Relaxed structures: Ga5Al2PAs6

In Ga5Al2PAs6, one As atom in 12 (site 2 of 3) was replaced by Sn, Sb or Te. All runs used one cell of 28 atoms, in which the atoms and the lattice relaxed.

Ga5Al2PAs6 (I-4m2), relaxed in r2SCAN:
{"group": "I-4m2", "cell": {"a": 3.991, "c": 39.439}, "sites": [["Al", "4e", 0, 0, 0.2162], ["As", "4f", 0, 0.5, 0.1081], ["As", "4f", 0, 0.5, 0.536], ["As", "4f", 0, 0.5, 0.6802], ["Ga", "2b", 0, 0, 0.5], ["Ga", "4e", 0, 0, 0.0721], ["Ga", "4e", 0, 0, 0.3559], ["P", "2c", 0, 0.5, 0.25]]}

Ga5Al2PAs6 (I-4m2), relaxed in r2SCAN+D3(BJ):
{"group": "I-4m2", "cell": {"a": 3.972, "c": 39.251}, "sites": [["Al", "4e", 0, 0, 0.2162], ["As", "4f", 0, 0.5, 0.1081], ["As", "4f", 0, 0.5, 0.536], ["As", "4f", 0, 0.5, 0.6802], ["Ga", "2b", 0, 0, 0.5], ["Ga", "4e", 0, 0, 0.0721], ["Ga", "4e", 0, 0, 0.3559], ["P", "2c", 0, 0.5, 0.25]]}

Ga5Al2PAs6 (I-4m2), relaxed in HSE06:
{"group": "I-4m2", "cell": {"a": 3.999, "c": 39.522}, "sites": [["Al", "4e", 0, 0, 0.2164], ["As", "4f", 0, 0.5, 0.1082], ["As", "4f", 0, 0.5, 0.5361], ["As", "4f", 0, 0.5, 0.6805], ["Ga", "2b", 0, 0, 0.5], ["Ga", "4e", 0, 0, 0.0722], ["Ga", "4e", 0, 0, 0.3557], ["P", "2c", 0, 0.5, 0.25]]}

Sn substituting for As (site 2 of 3) in Ga5Al2PAs6 (I-4m2), 1 in 12, relaxed in r2SCAN:
28
Lattice="-3.9905 3.991 0 -3.9904 -3.991 0 1.9952 1.9955 20.0971" pbc="T T T"
Ga -5.986 -1.965 0.105
Ga -5.985 1.965 0.105
As -1.995 0 1.5
As -5.986 0 1.553
Ga -3.977 -0.002 2.952
Ga -0.013 0.002 2.952
As -3.99 -1.995 4.375
As -3.99 1.995 4.369
Ga -5.982 1.991 5.794
Ga -1.999 2 5.794
As -5.986 0 7.222
As -1.995 0 7.214
Al -3.989 -0.009 8.639
Al -0.002 0.009 8.639
P -3.99 1.996 9.949
P -3.99 -1.995 9.992
Al -5.961 1.995 11.302
Al -2.019 1.996 11.302
As -1.995 0 12.732
As -1.995 3.991 12.733
Ga -3.99 -0.056 14.167
Ga 0 0.056 14.167
Sn -3.99 1.996 15.756
As 0 1.995 15.752
Ga -2.057 -1.995 17.333
Ga -1.934 1.995 17.333
As -1.995 0 18.766
As -1.995 3.991 18.765

Sn substituting for As (site 2 of 3) in Ga5Al2PAs6 (I-4m2), 1 in 12, relaxed in PBEsol:
28
Lattice="-3.9829 3.9845 0 -3.9829 -3.9845 0 1.9915 1.9923 20.0744" pbc="T T T"
Ga -5.975 -1.959 0.103
Ga -5.974 1.959 0.103
As -1.991 0 1.494
As -5.974 0 1.553
Ga -3.967 -0.002 2.948
Ga -0.016 0.002 2.948
As -3.983 -1.992 4.371
As -3.983 1.992 4.363
Ga -5.97 1.987 5.789
Ga -1.996 1.998 5.789
As -5.974 0 7.214
As -1.991 0 7.204
Al -3.98 -0.012 8.633
Al -0.003 0.012 8.633
P -3.983 1.992 9.934
P -3.983 -1.992 9.986
Al -5.947 1.991 11.288
Al -2.019 1.993 11.288
As -1.991 0 12.721
As -1.991 3.985 12.722
Ga -3.983 -0.058 14.153
Ga 0 0.058 14.153
Sn -3.983 1.992 15.737
As 0 1.992 15.733
Ga -2.055 -1.992 17.311
Ga -1.928 1.992 17.311
As -1.991 0 18.742
As -1.991 3.985 18.741

Sn substituting for As (site 2 of 3) in Ga5Al2PAs6 (I-4m2), 1 in 12, relaxed in r2SCAN+D3(BJ):
28
Lattice="-3.9704 3.9727 0 -3.9704 -3.9727 0 1.9852 1.9863 20.0042" pbc="T T T"
Ga -5.956 -1.955 0.104
Ga -5.955 1.955 0.104
As -5.956 0 1.547
As -1.985 0 1.491
Ga -3.956 -0.002 2.938
Ga -0.014 0.002 2.938
As -3.97 1.986 4.347
As -3.97 -1.986 4.354
Ga -5.951 1.981 5.768
Ga -1.989 1.991 5.768
As -5.956 0 7.188
As -1.985 0 7.18
Al -3.968 -0.011 8.6
Al -0.002 0.011 8.6
P -3.97 -1.986 9.948
P -3.97 1.986 9.901
Al -5.93 1.986 11.251
Al -2.01 1.987 11.251
As -1.985 0 12.674
As -1.985 3.973 12.675
Ga -3.97 -0.058 14.103
Ga 0 0.058 14.103
Sn -3.97 1.986 15.682
As 0 1.986 15.678
Ga -2.047 -1.986 17.253
Ga -1.923 1.986 17.253
As -1.985 0 18.679
As -1.985 3.973 18.678

Sb substituting for As (site 2 of 3) in Ga5Al2PAs6 (I-4m2), 1 in 12, relaxed in r2SCAN:
28
Lattice="-4.0154 4.0158 0 -4.0154 -4.0158 0 2.0077 2.0079 19.8222" pbc="T T T"
Ga -6.024 -1.982 0.061
Ga -6.023 1.982 0.061
As -6.023 0 1.496
As -2.008 0 1.453
Ga -4.004 -0.001 2.889
Ga -0.011 0.001 2.889
As -4.015 -2.008 4.304
As -4.015 2.008 4.299
Ga -6.02 2.004 5.716
Ga -2.011 2.012 5.716
As -6.023 0 7.136
As -2.008 0 7.13
Al -4.014 -0.008 8.543
Al -0.001 0.008 8.543
P -4.015 2.008 9.848
P -4.015 -2.008 9.883
Al -6.002 2.008 11.188
Al -2.029 2.008 11.188
As -2.008 0 12.599
As -2.008 4.016 12.6
Ga -4.015 -0.082 14.019
Ga 0 0.082 14.019
Sb -4.015 2.008 15.538
As 0 2.008 15.533
Ga -2.093 -2.008 17.051
Ga -1.922 2.008 17.051
As -2.008 0 18.468
As -2.008 4.016 18.467

Sb substituting for As (site 2 of 3) in Ga5Al2PAs6 (I-4m2), 1 in 12, relaxed in PBEsol:
28
Lattice="-4.0107 4.0112 0 -4.0107 -4.0112 0 2.0054 2.0056 19.7831" pbc="T T T"
Ga -6.017 -1.977 0.06
Ga -6.016 1.977 0.06
As -2.005 0 1.447
As -6.016 0 1.496
Ga -3.997 -0.002 2.883
Ga -0.013 0.002 2.883
As -4.011 -2.006 4.297
As -4.011 2.006 4.291
Ga -6.012 2.001 5.705
Ga -2.009 2.01 5.705
As -6.016 0 7.122
As -2.005 0 7.114
Al -4.009 -0.01 8.53
Al -0.002 0.01 8.53
P -4.011 2.006 9.826
P -4.011 -2.006 9.867
Al -5.993 2.005 11.163
Al -2.028 2.006 11.163
As -2.005 0 12.576
As -2.005 4.011 12.577
Ga -4.011 -0.083 13.991
Ga 0 0.083 13.991
Sb -4.011 2.006 15.507
As 0 2.006 15.501
Ga -2.092 -2.005 17.017
Ga -1.919 2.005 17.017
As -2.005 0 18.43
As -2.005 4.011 18.429

Sb substituting for As (site 2 of 3) in Ga5Al2PAs6 (I-4m2), 1 in 12, relaxed in r2SCAN+D3(BJ):
28
Lattice="-3.9967 3.9972 0 -3.9968 -3.9972 0 1.9984 1.9986 19.7257" pbc="T T T"
Ga -5.996 -1.971 0.061
Ga -5.995 1.971 0.061
As -1.998 0 1.445
As -5.995 0 1.49
Ga -3.984 -0.002 2.874
Ga -0.012 0.002 2.874
As -3.997 -1.999 4.283
As -3.997 1.999 4.278
Ga -5.992 1.995 5.687
Ga -2.002 2.003 5.687
As -5.995 0 7.101
As -1.998 0 7.094
Al -3.995 -0.009 8.502
Al -0.002 0.009 8.502
P -3.997 -1.999 9.836
P -3.997 1.999 9.799
Al -5.974 1.998 11.133
Al -2.02 1.999 11.133
As -1.998 0 12.538
As -1.998 3.997 12.539
Ga -3.997 -0.082 13.951
Ga 0 0.082 13.951
Sb -3.997 1.999 15.463
As 0 1.999 15.458
Ga -2.084 -1.998 16.969
Ga -1.912 1.998 16.969
As -1.998 0 18.378
As -1.998 3.997 18.378

Sb substituting for As (site 2 of 3) in Ga5Al2PAs6 (I-4m2), 1 in 12, relaxed in HSE06:
28
Lattice="-4.0228 4.0232 0 -4.0228 -4.0232 0 2.0114 2.0116 19.8613" pbc="T T T"
Ga -6.035 -1.986 0.06
Ga -6.034 1.986 0.06
As -6.034 0 1.499
As -2.011 0 1.458
Ga -4.012 -0.001 2.898
Ga -0.011 0.001 2.898
As -4.023 -2.012 4.318
As -4.023 2.012 4.314
Ga -6.032 2.008 5.735
Ga -2.014 2.015 5.735
As -6.034 0 7.158
As -2.011 0 7.153
Al -4.022 -0.008 8.568
Al -0.001 0.008 8.568
P -4.023 -2.012 9.904
P -4.023 2.012 9.869
Al -6.013 2.011 11.205
Al -2.032 2.012 11.205
As -2.011 0 12.617
As -2.011 4.023 12.618
Ga -4.023 -0.082 14.04
Ga 0 0.082 14.04
Sb -4.023 2.012 15.562
As 0 2.012 15.558
Ga -2.095 -2.011 17.079
Ga -1.928 2.011 17.079
As -2.011 0 18.5
As -2.011 4.023 18.5

Te substituting for As (site 2 of 3) in Ga5Al2PAs6 (I-4m2), 1 in 12, relaxed in r2SCAN:
28
Lattice="-4.0222 4.0331 0 -4.017 -4.0279 0 2.0085 2.014 19.9065" pbc="T T T"
Ga -6.03 2.002 0.099
Ga -2.011 2.034 0.099
As -6.029 0.004 1.514
As -2.01 0.001 1.484
Ga -4.011 0.002 2.926
Ga -0.009 0.001 2.926
As -4.018 -2.013 4.332
As -4.021 2.018 4.33
Ga -6.029 2.017 5.747
Ga -2.013 2.019 5.747
As -6.029 0.004 7.166
As -2.01 0.001 7.16
Al -4.018 -0.003 8.568
Al -0.002 0.006 8.568
P -4.018 -2.013 9.905
P -4.021 2.018 9.882
Al -6.017 2.019 11.196
Al -2.025 2.017 11.196
As -2.01 0.001 12.621
As -2.012 4.032 12.624
Ga -4.018 -0.144 14.002
Ga -0.001 0.147 14.002
Te -4.021 2.018 15.59
As -0.001 2.015 15.588
Ga -2.161 -2.014 17.194
Ga -1.858 2.017 17.194
As -2.01 0.001 18.562
As -2.012 4.032 18.562

Te substituting for As (site 2 of 3) in Ga5Al2PAs6 (I-4m2), 1 in 12, relaxed in PBEsol:
28
Lattice="-4.0147 4.0251 0 -4.0153 -4.0257 0 2.0076 2.0129 19.8568" pbc="T T T"
Ga -6.022 1.995 0.097
Ga -2.008 2.03 0.097
As -6.022 0 1.511
As -2.007 0 1.479
Ga -4.005 -0.002 2.919
Ga -0.01 0.001 2.919
As -4.015 -2.013 4.323
As -4.015 2.012 4.318
Ga -6.02 2.009 5.734
Ga -2.01 2.016 5.734
As -6.022 0 7.149
As -2.007 0 7.14
Al -4.012 -0.007 8.55
Al -0.003 0.007 8.55
P -4.015 -2.013 9.882
P -4.015 2.012 9.856
Al -6.008 2.011 11.165
Al -2.022 2.014 11.165
As -2.007 0 12.59
As -2.007 4.025 12.595
Ga -4.013 -0.145 13.968
Ga -0.002 0.145 13.968
Te -4.015 2.012 15.549
As 0 2.013 15.55
Ga -2.157 -2.013 17.148
Ga -1.858 2.013 17.148
As -2.007 0 18.517
As -2.007 4.025 18.517

Te substituting for As (site 2 of 3) in Ga5Al2PAs6 (I-4m2), 1 in 12, relaxed in r2SCAN+D3(BJ):
28
Lattice="-4.0021 4.009 0 -3.996 -4.0029 0 1.998 2.0015 19.8149" pbc="T T T"
Ga -6 1.99 0.097
Ga -2.001 2.022 0.097
As -5.999 0.005 1.507
As -2 0.002 1.476
Ga -3.99 0.002 2.912
Ga -0.009 0.001 2.912
As -3.998 -2 4.312
As -4.001 2.006 4.309
Ga -5.998 2.004 5.719
Ga -2.003 2.008 5.719
As -5.999 0.005 7.134
As -2 0.002 7.125
Al -3.996 -0.004 8.53
Al -0.003 0.007 8.53
P -4.001 2.006 9.837
P -3.998 -2 9.861
Al -5.986 2.007 11.143
Al -2.015 2.005 11.143
As -2 0.002 12.566
As -2.003 4.008 12.57
Ga -3.998 -0.144 13.939
Ga -0.002 0.147 13.939
Te -4.001 2.006 15.52
As -0.002 2.003 15.519
Ga -2.148 -2.002 17.112
Ga -1.851 2.005 17.112
As -2 0.002 18.477
As -2.003 4.008 18.477
